Relaxed structures: Sr2GaTaO6

In Sr2GaTaO6, every Sr atom was replaced by Ca or Ba. Each began in the structure of Sr2GaTaO6, and the atoms and the lattice relaxed within its symmetry.

Ba2GaTaO6 (I4/mmm), held on the lattice of Sr2GaTaO6, relaxed in PBEsol (VASP):
{"group": "I4/mmm", "cell": {"a": 5.549, "c": 7.935}, "sites": [["Ba", "4d", 0, 0.5, 0.25], ["Ga", "2a", 0, 0, 0], ["O", "4e", 0, 0, 0.251], ["O", "8h", 0.2495, 0.2495, 0], ["Ta", "2b", 0, 0, 0.5]]}
